Relaxed structures: Nb5In

Films of Nb5In were cut with (110) or (101) faces. Each has the bulk's composition, and bare surfaces. Indices refer to the conventional cell of the ordered crystal (P4/mmm). On the cubic axes of the simpler crystal in which Nb and In aren't told apart, (110) is of the type {110} and (101) is of the type {310}. The in-plane lattice was held at the bulk's, and all atoms relaxed.

Nb5In (P4/mmm), relaxed in r2SCAN+SOC:
{"group": "P4/mmm", "cell": {"a": 3.418, "c": 9.547}, "sites": [["In", "1d", 0.5, 0.5, 0.5], ["Nb", "1a", 0, 0, 0], ["Nb", "2g", 0, 0, 0.3218], ["Nb", "2h", 0.5, 0.5, 0.1697]]}

The (110) surface of Nb5In (P4/mmm), 9.6 Å film, relaxed in r2SCAN+SOC:
24
Lattice="9.5478 0 0 0 4.8341 0 0 0 20.1758" pbc="T T F"
In 4.774 0 6.019
Nb 1.647 0 6.555
Nb 7.901 0 6.555
Nb 3.083 2.417 6.606
Nb 6.465 2.417 6.606
Nb 0 2.417 6.711
Nb 3.107 0 8.759
Nb 6.441 0 8.759
Nb 0 0 8.882
Nb 1.63 2.417 8.933
Nb 7.917 2.417 8.933
In 4.774 2.417 8.972
Nb 1.63 0 11.243
In 4.774 0 11.204
Nb 7.917 0 11.243
Nb 0 2.417 11.293
Nb 3.107 2.417 11.417
Nb 6.441 2.417 11.417
Nb 0 0 13.465
Nb 3.083 0 13.57
Nb 6.465 0 13.57
Nb 1.647 2.417 13.621
Nb 7.901 2.417 13.621
In 4.774 2.417 14.156

The (101) surface of Nb5In (P4/mmm), 9.6 Å film, relaxed in r2SCAN:
18
Lattice="10.1438 0 0 0 3.4179 0 0 0 21.4782" pbc="T T F"
Nb 0.773 1.709 6.712
Nb 6.163 0 6.778
In 3.846 1.709 7.104
Nb 9.028 0 7.7
Nb 1.795 0 8.487
Nb 6.949 1.709 8.639
Nb 4.905 0 9.57
Nb 10.003 1.709 9.75
Nb 7.853 0 10.739
In 2.781 1.709 10.739
Nb 5.703 1.709 11.728
Nb 0.658 0 11.908
Nb 8.757 1.709 12.839
Nb 3.767 0 12.991
Nb 6.678 0 13.779
In 1.717 1.709 14.374
Nb 9.543 0 14.7
Nb 4.789 1.709 14.766

The (101) surface of Nb5In (P4/mmm), 9.6 Å film, relaxed in PBEsol:
18
Lattice="10.067 0 0 0 3.3827 0 0 0 21.4782" pbc="T T F"
Nb 0.784 1.691 6.748
Nb 6.167 0 6.792
In 3.851 1.691 7.129
Nb 8.968 0 7.729
Nb 1.805 0 8.508
Nb 6.897 1.691 8.664
Nb 4.864 0 9.583
Nb 9.938 1.691 9.758
Nb 7.794 0 10.739
In 2.76 1.691 10.739
Nb 5.65 1.691 11.72
Nb 0.657 0 11.895
Nb 8.69 1.691 12.814
Nb 3.716 0 12.97
Nb 6.619 0 13.749
In 1.669 1.691 14.349
Nb 9.421 0 14.687
Nb 4.736 1.691 14.73

The (101) surface of Nb5In (P4/mmm), 9.6 Å film, relaxed in r2SCAN+SOC:
18
Lattice="10.1413 0 0 0 3.4183 0 0 0 21.4782" pbc="T T F"
Nb 0.774 1.709 6.711
Nb 6.162 0 6.776
In 3.846 1.709 7.107
Nb 9.026 0 7.699
Nb 1.796 0 8.487
Nb 6.947 1.709 8.639
Nb 4.902 0 9.57
Nb 10.001 1.709 9.75
Nb 7.851 0 10.739
In 2.781 1.709 10.739
Nb 5.701 1.709 11.728
Nb 0.659 0 11.908
Nb 8.756 1.709 12.84
Nb 3.765 0 12.991
Nb 6.676 0 13.779
In 1.716 1.709 14.371
Nb 9.541 0 14.702
Nb 4.788 1.709 14.767
